BaTiTe3 (P63/mmc)

BaTiTe3 was derived from BaTiS3 (P63/mmc) by replacing S by Te.

The geometry is from PBE (VASP, 520 eV cutoff) under symmetry constraints. Values from the machine-learned potential SevenNet-0 follow a separate relaxation.

Computing times, on virtual CPUs of a shared server
Method | k-points | One run
PBE (VASP) | 6×6×6 | 3.3 min on 6 CPUs
SevenNet-0 | n/a | under 1 s on 1 CPU
One run is the wall time to compute the 10-atom cell from scratch, at fixed geometry with those k-points, plus any analysis of its bands, orbitals and charges, which differs between methods.

A machine-learned potential finds that this structure, once disturbed, distorts and gains at least 14 meV per atom. The density of states is a broadened average over interpolated bands, and can be 20% or more from the value at the Fermi level itself.

Property | Method and value
Formation energy (eV/atom) | PBE gives −1.065, SevenNet-0 gives −1.157
Volume per atom (Å³) | PBE gives 32.56, SevenNet-0 gives 32.08
Bulk modulus (GPa) | SevenNet-0 gives 29
Density of states at E_F (states/eV per atom) | PBE gives 0.43

It has no band gap in PBE, and the states at the Fermi level are mainly Te p and Ti d.

At 0 K, SevenNet-0 finds a vibration that is very soft or unstable.

The crystal is hexagonal (P63/mmc). Its primitive cell in fractional coordinates:
a, b, c = 7.688, 7.688, 6.361 Å; α, β, γ = 90°, 90°, 120°
Te 0.828 0.172 0.75
Te 0.6561 0.828 0.25
Te 0.172 0.3439 0.25
Te 0.828 0.6561 0.75
Te 0.172 0.828 0.25
Te 0.3439 0.172 0.75
Ti 0 0 0
Ti 0 0 0.5
Ba 0.3333 0.6667 0.75
Ba 0.6667 0.3333 0.25